Relaxed structures: Ge3Si11C2

One point defect at a time was put into Ge3Si11C2: Si vacancy (site 6 of 11); Si vacancy (site 9 of 11). The perfect cell has 32 atoms. Its lattice was held, and the atoms relaxed.

Ge3Si11C2 (P1), relaxed in r2SCAN:
32
Lattice="0 7.3092 0 1.6264 -3.6546 -6.1756 -10.9688 -1.8273 -6.1583" pbc="T T T"
Si -9.212 -3.655 -11.198
Si -9.212 0 -11.198
Si -6.993 -3.654 -10.606
Si -6.993 0.001 -10.606
Si -6.761 -1.827 -9.164
Si -6.761 1.828 -9.164
Ge -4.444 -1.83 -8.726
Ge -4.444 1.825 -8.726
Si -9.799 -1.827 -8.032
Si -9.799 1.828 -8.032
C -7.884 -1.826 -7.569
C -7.884 1.828 -7.569
Si -7.441 0.001 -6.583
Si -7.441 3.656 -6.583
Si -3.822 -1.827 -6.475
Si -3.822 1.828 -6.475
C -1.934 -1.827 -5.998
C -1.934 1.827 -5.998
Si -5.123 0 -5.859
Si -5.123 3.655 -5.859
Si -1.602 0 -5.016
Si -1.602 3.655 -5.016
Ge 0.637 0 -4.193
Ge 0.637 3.655 -4.193
Si -5.098 -0.002 -3.572
Si -5.098 3.653 -3.572
Si -2.861 0 -2.997
Si -2.861 3.654 -2.997
Ge -2.39 1.827 -1.567
Ge -2.39 5.482 -1.567
Si -0.013 1.828 -1.115
Si -0.013 5.482 -1.115

A neutral Si vacancy (site 6 of 11) in Ge3Si11C2 (P1), 32-atom cell, relaxed in r2SCAN:
31
Lattice="0 7.3092 0 1.6264 -3.6546 -6.1756 -10.9688 -1.8273 -6.1583" pbc="T T T"
Si -9.339 0.005 -11.16
Si -7.421 -3.655 -10.963
Si -7.088 0.003 -10.7
Si -6.937 -1.894 -9.344
Si -6.915 1.897 -9.344
Ge -4.592 -1.88 -8.808
Ge -4.552 1.88 -8.83
Si -9.879 -1.806 -7.99
Si -9.87 1.803 -7.992
C -7.941 -1.864 -7.67
C -7.93 1.865 -7.673
Si -10.807 0.001 -6.735
Si -7.485 0.004 -6.689
Si -7.496 3.654 -6.662
Si -3.9 1.843 -6.552
Si -3.916 -1.842 -6.534
C -2.05 -1.835 -5.961
C -2.013 1.83 -6.012
Si -5.182 0.008 -5.92
Si -5.198 3.648 -5.867
Si -1.657 -0.004 -4.988
Si -1.676 3.653 -4.978
Ge 0.639 -0.186 -4.226
Ge 0.624 3.842 -4.218
Si -5.083 0.024 -3.624
Si -5.173 3.633 -3.568
Si -2.858 0.053 -2.933
Si -2.912 3.6 -2.93
Ge -2.457 5.477 -1.561
Ge -2.331 1.831 -1.376
Si -0.087 5.477 -1.081

A neutral Si vacancy (site 6 of 11) in Ge3Si11C2 (P1), 32-atom cell, relaxed in PBEsol (doubtful: it relaxed to a cell whose proportions differ from the given one's by over 8%):
31
Lattice="0 7.2785 0 1.6252 -3.6393 -6.1544 -10.9431 -1.8196 -6.1325" pbc="T T T"
Si -9.328 0.009 -11.067
Si -7.437 -3.643 -10.918
Si -7.058 0.004 -10.664
Si -6.942 -1.891 -9.299
Si -6.913 1.894 -9.294
Ge -4.601 -1.885 -8.766
Ge -4.552 1.88 -8.783
Si -9.861 -1.789 -7.955
Si -9.85 1.789 -7.955
C -7.931 -1.85 -7.628
C -7.919 1.851 -7.63
Si -7.49 0.004 -6.678
Si -7.493 3.638 -6.655
Si -3.887 -1.835 -6.501
Si -3.861 1.836 -6.511
C -1.981 1.821 -5.986
C -2.034 -1.827 -5.941
Si -5.18 0.009 -5.926
Si -5.193 3.631 -5.86
Si -1.634 -0.01 -4.993
Si -1.657 3.642 -4.98
Ge 0.676 -0.279 -4.237
Ge 0.656 3.92 -4.222
Si -5.061 0.025 -3.628
Si -5.171 3.615 -3.557
Si -2.837 0.058 -2.94
Si -2.906 3.579 -2.941
Ge -2.442 5.451 -1.553
Ge -2.314 1.827 -1.365
Si -0.082 5.456 -1.046
Si 0.141 1.825 -0.538

A neutral Si vacancy (site 9 of 11) in Ge3Si11C2 (P1), 32-atom cell, relaxed in r2SCAN:
31
Lattice="0 7.3092 0 1.6264 -3.6546 -6.1756 -10.9688 -1.8273 -6.1583" pbc="T T T"
Si -9.261 0.005 -11.069
Si -7.346 -3.655 -10.872
Si -7.011 0.003 -10.609
Si -6.859 -1.894 -9.253
Si -6.838 1.898 -9.252
Ge -4.515 -1.88 -8.717
Ge -4.475 1.88 -8.739
Si -9.801 -1.806 -7.9
Si -9.792 1.805 -7.9
C -7.863 -1.864 -7.579
C -7.852 1.865 -7.581
Si -10.729 0.002 -6.648
Si -7.408 0.004 -6.597
Si -7.419 3.654 -6.57
Si -3.823 1.843 -6.46
Si -3.838 -1.842 -6.443
C -1.972 -1.835 -5.87
C -1.936 1.83 -5.92
Si -5.104 0.007 -5.828
Si -5.12 3.648 -5.775
Si -1.58 -0.005 -4.897
Si -1.599 3.653 -4.887
Ge 0.716 -0.187 -4.134
Ge 0.7 3.841 -4.125
Si -5.005 0.024 -3.533
Si -5.096 3.633 -3.476
Si -2.78 0.053 -2.842
Si -2.835 3.6 -2.839
Ge -2.38 5.477 -1.47
Ge -2.253 1.831 -1.285
Si -0.01 5.478 -0.99

A neutral Si vacancy (site 9 of 11) in Ge3Si11C2 (P1), 32-atom cell, relaxed in PBEsol (doubtful: it relaxed to a cell whose proportions differ from the given one's by over 8%):
31
Lattice="0 7.2785 0 1.6252 -3.6393 -6.1544 -10.9431 -1.8196 -6.1325" pbc="T T T"
Si -9.25 0.009 -10.983
Si -7.353 -3.642 -10.827
Si -6.98 0.005 -10.574
Si -6.864 -1.89 -9.208
Si -6.835 1.893 -9.203
Ge -4.524 -1.884 -8.675
Ge -4.475 1.88 -8.692
Si -9.785 -1.786 -7.865
Si -9.774 1.785 -7.865
C -7.854 -1.85 -7.538
C -7.842 1.851 -7.54
Si -10.725 0.003 -6.566
Si -7.411 0.004 -6.588
Si -7.417 3.638 -6.565
Si -3.81 -1.835 -6.41
Si -3.783 1.836 -6.421
C -1.905 1.821 -5.894
C -1.958 -1.828 -5.848
Si -5.103 0.009 -5.835
Si -5.117 3.631 -5.77
Si -1.558 -0.01 -4.901
Si -1.581 3.641 -4.887
Ge 0.752 -0.278 -4.148
Ge 0.732 3.919 -4.136
Si -4.984 0.025 -3.537
Si -5.093 3.615 -3.467
Si -2.76 0.06 -2.849
Si -2.829 3.578 -2.848
Ge -2.366 5.452 -1.462
Ge -2.236 1.827 -1.27
Si -0.005 5.455 -0.962
